Relaxed structures: Ba2MgB2O6

In Ba2MgB2O6, a fraction x of the B atoms was replaced by Al. Every composition used one cell of 11 atoms with 2 of these sites, and the atoms and the lattice relaxed.

Ba2MgB2O6 (R-3m), relaxed in r2SCAN+D4:
{"group": "R-3m", "cell": {"a": 5.342, "c": 16.472}, "sites": [["B", "6c", 0, 0, 0.4102], ["Ba", "6c", 0, 0, 0.2238], ["Mg", "3a", 0, 0, 0], ["O", "18h", 0.034, 0.517, 0.2573]]}

Ba2MgAlBO6 (R3m), unstable to distortion according to a learned potential, relaxed in PBEsol:
{"group": "R3m", "cell": {"a": 5.604, "c": 15.958}, "sites": [["Al", "3a", 0, 0, 0.43], ["B", "3a", 0, 0, 0.5864], ["Ba", "3a", 0, 0, 0.2203], ["Ba", "3a", 0, 0, 0.7696], ["Mg", "3a", 0, 0, 0.0009], ["O", "9b", 0.0096, 0.5048, 0.7462], ["O", "9b", 0.0452, 0.5226, 0.2514]]}

Ba2MgAlBO6 (R3m), unstable to distortion according to a learned potential, relaxed in r2SCAN+D4:
{"group": "R3m", "cell": {"a": 5.616, "c": 16.038}, "sites": [["Al", "3a", 0, 0, 0.4278], ["B", "3a", 0, 0, 0.5868], ["Ba", "3a", 0, 0, 0.221], ["Ba", "3a", 0, 0, 0.7702], ["Mg", "3a", 0, 0, 0.0017], ["O", "9b", 0.0075, 0.5038, 0.7454], ["O", "9b", 0.0466, 0.5233, 0.2521]]}

Ba2MgAl2O6 (R-3m), unstable to distortion according to a learned potential, relaxed in PBEsol:
{"group": "R-3m", "cell": {"a": 5.758, "c": 16.669}, "sites": [["Al", "6c", 0, 0, 0.4125], ["Ba", "6c", 0, 0, 0.2102], ["Mg", "3a", 0, 0, 0], ["O", "18h", 0.0068, 0.5034, 0.7481]]}

Ba2MgAl2O6 (R-3m), unstable to distortion according to a learned potential, relaxed in r2SCAN+D4:
{"group": "R-3m", "cell": {"a": 5.765, "c": 16.717}, "sites": [["Al", "6c", 0, 0, 0.4115], ["Ba", "6c", 0, 0, 0.211], ["Mg", "3a", 0, 0, 0], ["O", "18h", 0.0045, 0.5023, 0.747]]}
